Crystal record: Fe2NiB2 (P4/mbm)

The starting structure is a calculated one from the Alexandria database (agm002958670).

Method
Structure relaxed by PBEsol in the program VASP. Also run on that structure: the hybrid HSE06 (our DFT code). Relaxed separately: the machine-learned potential SevenNet-0.

Computing times, on virtual CPUs of a shared AMD EPYC server
Method | k-points | One run
PBEsol (VASP) | 6×6×11 | not given
r2SCAN (our DFT code) | 6×6×11 | 51 s on 1 CPU
HSE06 (our DFT code) | 6×6×10 | 68 s on 8 CPUs
HISS (our DFT code) | 6×6×10 | 74 s on 8 CPUs
SevenNet-0 | n/a | under 1 s on 1 CPU
PBEsol+DMFT (w2dynamics) | 16×10×10 | not given
One run is the wall time to compute the 10-atom cell from scratch, at fixed geometry with those k-points, plus any analysis of its bands, orbitals and charges, which differs between methods. DMFT's k-points and times are for primitive cells, which can have fewer atoms, and one run covers its bands and all the iterations of its loop.

The anisotropy is the energy with the spins across an axis, as a mean over such directions, less that with them along it. Here that axis is the crystal's main axis of symmetry. It is the spin-orbit part alone, with no dipolar or shape energy, for a perfectly ordered crystal at 0 K, from the magnetic force theorem on a finer k-mesh than the one listed (in the first method, 12×12×22). In tests on 17 metals, PBEsol gave the measured sign for 16, but came within a factor of two for only 10. HSE06 tends to make a metal's bands too wide and its moments too large, so a GGA is often nearer to measurement. The spins were started parallel, and another order may lie lower.

Properties
Property | PBEsol | HSE06 | SevenNet-0
Formation energy (eV/atom) | −0.344 | n/a | −0.336
Spin moment per atom (μB) | 0.62 | 1.12 | n/a
Volume per atom (Å³) | 8.26 | n/a | 8.50
Magnetocrystalline anisotropy (positive for an easy axis), in meV/atom | −0.064 | n/a | n/a

It has no band gap in PBEsol, and the states at the Fermi level are mainly Fe d and Ni d. It has none in HSE06 or HISS either. Dynamical mean-field theory (PBEsol+DMFT in w2dynamics; U = 6.6 eV and J = 0.82 eV on Fe d; U = 8.5 eV and J = 0.93 eV on Ni d) describes the paramagnet at 600 K. Such results depend on U and J. The paramagnet is a metal whose quasiparticles are damped, so its mass enhancement is rough. It has a mass enhancement of 2.1 and unscreened d moments of up to 0.8 μB.

Stability
At 0 K, PBEsol in our DFT code finds no imaginary vibration at the zone centre.

Structure
{"space_group": "P4/mbm (No. 127)", "abc_angstrom": [5.312, 5.312, 2.927], "angles": [90, 90, 90], "sites": [["B", "4h", 0.1204, 0.3796, 0.5], ["Fe", "4g", 0.3301, 0.1699, 0], ["Ni", "2b", 0, 0, 0.5]]}